Relaxed structures: InGaAl2O6

In InGaAl2O6, one In atom in 4 was replaced by Ti, Er or Pb. All runs used one cell of 40 atoms, in which the atoms and the lattice relaxed.

Ti substituting for In in InGaAl2O6 (R3), 1 in 4, spin-polarized, relaxed in PBE (VASP):
{"group": "R3", "cell": {"a": 10.069, "c": 13.703}, "sites": [["Al", "3a", 0, 0, 0.1523], ["Al", "3a", 0, 0, 0.8474], ["Al", "9b", 0.001, 0.5004, 0.1526], ["Al", "9b", 0.1676, 0.3362, 0.1811], ["Ga", "3a", 0, 0, 0.3611], ["Ga", "9b", 0.0028, 0.5015, 0.3606], ["In", "9b", 0.1668, 0.3338, 0.9682], ["O", "9b", 0.0094, 0.8232, 0.5801], ["O", "9b", 0.0103, 0.1761, 0.0893], ["O", "9b", 0.0119, 0.3141, 0.5777], ["O", "9b", 0.0123, 0.6755, 0.0907], ["O", "9b", 0.0227, 0.8649, 0.2454], ["O", "9b", 0.1549, 0.0046, 0.7535], ["O", "9b", 0.1636, 0.4879, 0.0887], ["O", "9b", 0.1788, 0.1471, 0.9113], ["Ti", "3a", 0, 0, 0.6414]]}

Pb substituting for In in InGaAl2O6 (R3), 1 in 4, spin-polarized, relaxed in PBE (VASP):
{"group": "R3", "cell": {"a": 10.164, "c": 13.791}, "sites": [["Al", "3a", 0, 0, 0.1534], ["Al", "3a", 0, 0, 0.8463], ["Al", "9b", 0.0039, 0.5017, 0.846], ["Al", "9b", 0.1676, 0.8317, 0.486], ["Ga", "3a", 0, 0, 0.3609], ["Ga", "9b", 0.1669, 0.3353, 0.695], ["In", "9b", 0.0008, 0.5012, 0.6337], ["O", "9b", 0.0003, 0.1592, 0.7594], ["O", "9b", 0.0097, 0.3108, 0.5799], ["O", "9b", 0.0105, 0.7977, 0.5776], ["O", "9b", 0.0107, 0.677, 0.0883], ["O", "9b", 0.0126, 0.1762, 0.0902], ["O", "9b", 0.0193, 0.8652, 0.2453], ["O", "9b", 0.1653, 0.4893, 0.0913], ["O", "9b", 0.1746, 0.1435, 0.9124], ["Pb", "3a", 0, 0, 0.6241]]}
